Relaxed structures: CdZnSeTe

Films of CdZnSeTe with (010) faces were cut to different thicknesses. Each has the bulk's composition, and bare surfaces. Indices refer to the conventional cell of the ordered crystal (Cc). The in-plane lattice was held at the bulk's, and all atoms relaxed.

CdZnSeTe (Cc), relaxed in HSE06:
{"group": "Cc", "cell": {"a": 8.703, "b": 8.703, "c": 7.441, "beta": 125.14}, "sites": [["Cd", "4a", 0.001, 0.1346, 0.9999], ["Se", "4a", 0.3753, 0.1128, 0.2502], ["Te", "4a", 0.3509, 0.363, 0.7498], ["Zn", "4a", 0.4785, 0.1125, 0.0001]]}

The (010) surface of CdZnSeTe (Cc), 4.3 Å film, relaxed in HSE06:
8
Lattice="7.5215 -0.0037 0 -2.403 7.0428 0 0 0 15.369" pbc="T T F"
Te 4.134 2.647 6.149
Se -1.005 6.047 6.652
Zn 6.213 3.723 7.307
Cd 3.604 0.212 7.372
Cd 2.403 3.733 7.997
Zn 7.414 0.202 8.062
Se 0.196 2.525 8.717
Te 2.932 6.169 9.22

The (010) surface of CdZnSeTe (Cc), 4.3 Å film, relaxed in PBEsol:
8
Lattice="7.4319 0 0 -2.3709 6.9591 0 0 0 15.369" pbc="T T F"
Te 4.093 2.618 6.145
Se -0.994 5.973 6.638
Zn 6.14 3.68 7.318
Cd 3.558 0.215 7.391
Cd 2.373 3.695 7.978
Zn 7.326 0.201 8.051
Se 0.191 2.494 8.731
Te 2.908 6.098 9.224

The (010) surface of CdZnSeTe (Cc), 4.3 Å film, relaxed in r2SCAN:
8
Lattice="7.495 0.0059 0 -2.3856 7.0107 0 0 0 15.369" pbc="T T F"
Te 4.133 2.643 6.133
Se -0.996 6.013 6.664
Zn 6.191 3.71 7.307
Cd 3.589 0.226 7.391
Cd 2.396 3.732 7.978
Zn 7.384 0.205 8.062
Se 0.196 2.508 8.705
Te 2.94 6.149 9.236

The (010) surface of CdZnSeTe (Cc), 8.6 Å film, relaxed in HSE06:
16
Lattice="7.5215 -0.0037 0 -2.403 7.0428 0 0 0 19.671" pbc="T T F"
Te 3.971 2.812 6.239
Se -1.171 6.115 6.518
Cd 3.506 0.208 7.034
Zn 6.195 3.79 7.193
Zn 0.192 0.068 8.49
Se 0.144 2.574 8.697
Cd 2.704 3.441 8.664
Te 2.829 6.254 8.948
Te -0.932 6.255 10.723
Se 3.904 2.572 10.974
Cd -1.056 3.443 11.007
Zn 3.953 0.066 11.181
Zn 2.434 3.791 12.478
Cd 7.266 0.206 12.637
Se 2.59 6.113 13.153
Te 0.21 2.814 13.432

The (010) surface of CdZnSeTe (Cc), 8.6 Å film, relaxed in PBEsol:
16
Lattice="7.4319 0 0 -2.3709 6.9591 0 0 0 19.671" pbc="T T F"
Te 3.923 2.791 6.27
Se -1.164 6.04 6.524
Cd 3.443 0.221 7.111
Zn 6.113 3.755 7.246
Zn 0.201 0.059 8.492
Se 0.15 2.533 8.706
Cd 2.684 3.394 8.687
Te 2.813 6.181 8.98
Te -0.903 6.181 10.691
Se 3.866 2.533 10.965
Cd -1.032 3.394 10.984
Zn 3.917 0.059 11.179
Zn 2.397 3.755 12.425
Cd 7.159 0.221 12.56
Se 2.551 6.04 13.147
Te 0.207 2.791 13.401

The (010) surface of CdZnSeTe (Cc), 8.6 Å film, relaxed in r2SCAN:
16
Lattice="7.495 0.0059 0 -2.3856 7.0107 0 0 0 19.671" pbc="T T F"
Te 3.963 2.812 6.239
Se -1.168 6.084 6.523
Cd 3.481 0.218 7.064
Zn 6.165 3.786 7.21
Zn 0.199 0.065 8.493
Se 0.147 2.558 8.684
Cd 2.709 3.423 8.675
Te 2.84 6.235 8.962
Te -0.907 6.232 10.709
Se 3.894 2.561 10.987
Cd -1.039 3.42 10.996
Zn 3.947 0.068 11.178
Zn 2.418 3.783 12.461
Cd 7.229 0.221 12.607
Se 2.58 6.087 13.148
Te 0.216 2.809 13.432

The (010) surface of CdZnSeTe (Cc), 12.9 Å film, relaxed in HSE06:
24
Lattice="7.5215 -0.0037 0 -2.403 7.0428 0 0 0 23.973" pbc="T T F"
Te 3.923 2.832 6.198
Se -1.205 6.151 6.536
Cd 3.484 0.233 7.017
Zn 6.147 3.81 7.132
Zn 0.17 0.088 8.527
Se 0.113 2.594 8.616
Cd 2.666 3.457 8.64
Te 2.809 6.261 8.922
Cd -1.131 3.469 10.848
Te -0.975 6.296 10.771
Se 3.856 2.596 10.924
Zn 3.936 0.107 11.096
Zn 2.734 3.628 12.877
Se 2.655 6.118 13.049
Cd -2.332 6.991 13.125
Te 0.226 2.774 13.202
Te 4.01 2.74 15.051
Cd 1.464 6.979 15.333
Zn -1.032 3.61 15.446
Se -1.088 6.115 15.357
Zn 7.349 0.288 16.841
Cd 2.283 3.755 16.956
Se -0.003 2.63 17.437
Te 2.721 6.353 17.775

The (010) surface of CdZnSeTe (Cc), 12.9 Å film, relaxed in PBEsol:
24
Lattice="7.4319 0 0 -2.3709 6.9591 0 0 0 23.973" pbc="T T F"
Te 3.879 2.807 6.241
Se -1.201 6.08 6.58
Cd 3.425 0.248 7.12
Zn 6.063 3.774 7.213
Zn 0.176 0.082 8.566
Se 0.118 2.555 8.653
Cd 2.643 3.41 8.667
Te 2.791 6.185 8.98
Te -0.955 6.228 10.78
Se 3.811 2.56 10.929
Cd -1.115 3.429 10.856
Zn 3.893 0.105 11.118
Zn 2.707 3.584 12.855
Se 2.626 6.04 13.044
Cd -2.3 6.908 13.117
Te 0.231 2.749 13.193
Te 3.977 2.705 14.992
Se -1.067 6.035 15.32
Cd 1.458 6.889 15.306
Zn -1.009 3.562 15.407
Zn 7.248 0.294 16.76
Cd 2.239 3.727 16.852
Se -0.016 2.6 17.393
Te 2.693 6.286 17.732

The (010) surface of CdZnSeTe (Cc), 12.9 Å film, relaxed in r2SCAN:
24
Lattice="7.495 0.0059 0 -2.3856 7.0107 0 0 0 23.973" pbc="T T F"
Te 3.917 2.83 6.195
Se -1.203 6.121 6.556
Cd 3.461 0.245 7.056
Zn 6.115 3.805 7.156
Zn 0.174 0.087 8.542
Se 0.115 2.578 8.608
Cd 2.666 3.439 8.642
Te 2.818 6.241 8.947
Cd -1.12 3.451 10.841
Te -0.955 6.277 10.773
Se 3.844 2.585 10.929
Zn 3.926 0.111 11.104
Zn 2.733 3.616 12.869
Se 2.652 6.09 13.044
Cd -2.313 6.956 13.132
Te 0.238 2.772 13.2
Te 4.011 2.735 15.026
Cd 1.473 6.945 15.331
Zn -1.019 3.592 15.431
Se -1.078 6.083 15.365
Zn 7.308 0.3 16.817
Cd 2.268 3.75 16.917
Se -0.01 2.616 17.417
Te 2.724 6.335 17.778

The (010) surface of CdZnSeTe (Cc), 17.2 Å film, relaxed in HSE06:
32
Lattice="7.5215 -0.0037 0 -2.403 7.0428 0 0 0 28.2749" pbc="T T F"
Te 3.902 2.853 6.19
Se -1.226 6.161 6.501
Cd 3.461 0.245 6.973
Zn 6.136 3.823 7.112
Zn 0.154 0.099 8.494
Se 0.1 2.605 8.598
Cd 2.656 3.466 8.643
Te 2.79 6.275 8.873
Te -0.999 6.307 10.739
Cd -1.144 3.482 10.828
Se 3.843 2.61 10.932
Zn 3.912 0.119 11.033
Zn 2.727 3.634 12.906
Se 2.642 6.121 12.973
Cd -2.361 6.998 13.102
Te 0.223 2.771 13.177
Te 3.983 2.769 15.098
Cd 1.4 6.996 15.173
Se -1.119 6.123 15.302
Zn -1.034 3.636 15.369
Zn 0.151 0.121 17.242
Se 0.082 2.612 17.343
Cd 2.617 3.48 17.446
Te 2.762 6.305 17.536
Te -0.971 6.277 19.402
Cd -1.105 3.468 19.632
Se 3.861 2.603 19.677
Zn 3.915 0.098 19.781
Zn 2.375 3.825 21.163
Cd 7.222 0.244 21.302
Se 2.535 6.159 21.774
Te 0.142 2.855 22.085

The (010) surface of CdZnSeTe (Cc), 17.2 Å film, relaxed in PBEsol:
32
Lattice="7.4319 0 0 -2.3709 6.9591 0 0 0 28.2749" pbc="T T F"
Te 3.856 2.83 6.264
Se -1.222 6.088 6.562
Cd 3.4 0.259 7.1
Zn 6.052 3.788 7.219
Zn 0.16 0.093 8.55
Se 0.106 2.566 8.66
Cd 2.634 3.419 8.705
Te 2.773 6.2 8.953
Te -0.977 6.237 10.764
Cd -1.128 3.44 10.862
Se 3.798 2.576 10.973
Zn 3.869 0.118 11.079
Zn 2.697 3.591 12.919
Se 2.61 6.045 12.992
Cd -2.331 6.914 13.103
Te 0.226 2.743 13.193
Te 3.942 2.743 15.082
Cd 1.385 6.914 15.172
Se -1.106 6.045 15.283
Zn -1.019 3.591 15.356
Zn 0.153 0.118 17.196
Se 0.082 2.576 17.302
Cd 2.588 3.44 17.413
Te 2.739 6.237 17.511
Te -0.943 6.2 19.322
Se 3.822 2.566 19.615
Cd -1.082 3.419 19.57
Zn 3.876 0.093 19.725
Zn 2.336 3.788 21.056
Cd 7.116 0.259 21.175
Se 2.494 6.088 21.713
Te 0.14 2.83 22.011

The (010) surface of CdZnSeTe (Cc), 17.2 Å film, relaxed in r2SCAN:
32
Lattice="7.495 0.0059 0 -2.3856 7.0107 0 0 0 28.2749" pbc="T T F"
Te 3.896 2.852 6.197
Se -1.224 6.13 6.522
Cd 3.437 0.257 7.015
Zn 6.104 3.819 7.143
Zn 0.157 0.099 8.51
Se 0.101 2.59 8.598
Cd 2.656 3.448 8.657
Te 2.799 6.255 8.901
Te -0.979 6.287 10.741
Cd -1.134 3.463 10.831
Zn 3.901 0.123 11.045
Se 3.83 2.599 10.95
Zn 2.724 3.622 12.91
Se 2.636 6.093 12.97
Cd -2.345 6.963 13.104
Te 0.232 2.767 13.185
Te 3.98 2.77 15.09
Cd 1.403 6.966 15.171
Se -1.111 6.091 15.305
Zn -1.024 3.619 15.365
Zn 0.154 0.12 17.23
Se 0.083 2.596 17.325
Cd 2.614 3.466 17.444
Te 2.769 6.29 17.534
Te -0.949 6.253 19.374
Cd -1.091 3.445 19.618
Se 3.849 2.593 19.677
Zn 3.905 0.102 19.765
Zn 2.357 3.816 21.131
Cd 7.184 0.26 21.26
Se 2.523 6.133 21.753
Te 0.148 2.849 22.078
